Relaxed structures: Sn3S2Se4

Sheets with different numbers of layers were taken from layered Sn3S2Se4, stacked as in the bulk. Each sheet stands free in vacuum, and its atoms and in-plane lattice relaxed.

Sn3S2Se4 (Cm), relaxed in PBE+D3(BJ) (VASP):
{"group": "Cm", "cell": {"a": 13.564, "b": 3.788, "c": 8.853, "beta": 103.46}, "sites": [["S", "2a", 0.0292, 0.5, 0.8072], ["S", "2a", 0.1932, 0, 0.1372], ["Se", "2a", 0.1345, 0, 0.5332], ["Se", "2a", 0.3009, 0.5, 0.8668], ["Se", "2a", 0.3698, 0.5, 0.4638], ["Se", "2a", 0.4666, 0, 0.1971], ["Sn", "2a", 0.0027, 0, 0.9971], ["Sn", "2a", 0.1669, 0.5, 0.33], ["Sn", "2a", 0.336, 0, 0.6675]]}

A sheet of Sn3S2Se4 (Cm), 1 layer, relaxed in PBE+D3(BJ) (VASP):
9
Lattice="9.9682 0 0 -0.7151 3.7073 0 0 0 16.2103" pbc="T T F"
Se 4.982 2.884 6.47
S 2.103 0.406 6.65
S 8.57 1.653 6.657
Sn 0.003 0.001 8.116
Sn 6.426 1.239 8.091
Sn 2.825 2.468 8.097
Se 4.277 0.825 9.698
Se 0.714 2.06 9.734
Se 7.111 3.294 9.717

A sheet of Sn3S2Se4 (Cm), 2 layers, relaxed in PBE+D3(BJ) (VASP):
18
Lattice="9.9829 -0.0001 0 -0.7161 3.713 0 0 0 22.1502" pbc="T T F"
Se 4.983 2.887 6.466
S 2.114 0.408 6.645
S 8.576 1.654 6.63
Sn 6.437 1.242 8.08
Sn 2.83 2.471 8.097
Sn 9.262 3.712 8.084
Se 4.292 0.828 9.692
Se 0.697 2.06 9.706
Se 7.126 3.3 9.698
Se 2.154 0.415 12.439
S 8.536 1.646 12.6
S 5.024 2.895 12.608
Sn 6.433 1.241 14.058
Sn 2.881 2.481 14.058
Sn 9.258 3.711 14.052
Se 4.292 0.828 15.672
Se 0.723 2.065 15.656
Se 7.141 3.303 15.676
